Ba2NiPt2 (P-3m1)

Ba2NiPt2 was modelled from Sr2Ni3 (P-3m1) by replacing Sr by Ba, then replacing 66.7% of the Ni by Pt in an ordered pattern.

Method
We optimised the atoms and lattice with plane-wave r2SCAN in our DFT code, keeping the symmetry. For comparison we relaxed it with the hybrid HSE06 (our DFT code), PBEsol (our DFT code) and the machine-learned potential PET-OMat-S.

Computing times, on virtual CPUs of a shared AMD EPYC server
Method | k-points | One run
r2SCAN (our DFT code) | 10×10×4 | 44 s on 1 CPU
PBEsol (our DFT code) | 10×10×4 | 43 s on 1 CPU
LAK (VASP) | 10×10×4 | not given
rMS-RPBEl (VASP) | 10×10×4 | not given
HISS (our DFT code) | 8×8×3 | 42 s on 4 CPUs
HSE06 (our DFT code) | 8×8×3 | 31 s on 4 CPUs
PET-OMat-S | n/a | under 1 s on 1 CPU
One run is the wall time to compute the 5-atom cell from scratch, at fixed geometry with those k-points, plus any analysis of its bands, orbitals and charges, which differs between methods.

The properties listed below are for a state with no moment on Ni. HSE06 tends to make a metal's bands too wide and its moments too large, so a GGA is often nearer to measurement. The density of states is a broadened average over interpolated bands, and can be 20% or more from the value at the Fermi level itself.

Structure
The crystal is trigonal, P-3m1 (No. 164), with a = 4.412 Å, c = 9.526 Å. Its sites are Ni 1a (0, 0, 0); Pt 2d (2/3, 1/3, 0.049); Ba 2d (1/3, 2/3, 0.266).

Stability
At 0 K, r2SCAN finds no imaginary vibration at the zone centre, though PET-OMat-S finds almost no stiffness against one strain. Its r2SCAN energy of mixing from Ba2Ni3 and Ba2Pt3 in the P-3m1 structure is −51 meV/atom.

Properties
Property | r2SCAN | HSE06 | PBEsol | PET-OMat-S
Formation energy (eV/atom) | −0.488 | −0.489 | −0.415 | −0.406
Volume per atom (Å³) | 32.11 | 32.08 | 30.75 | 32.45
Bulk modulus (GPa) | n/a | 27 | 26 | n/a
Density of states within 0.4 eV of E_F (states/eV per atom) | 0.80 | 0.60 | 0.90 | n/a
Shear modulus (GPa) | n/a | 13 | 13 | n/a

It has no band gap in r2SCAN, and the states at the Fermi level are mainly Ni d, Pt d and Ba s. It has none in HISS or HSE06 either.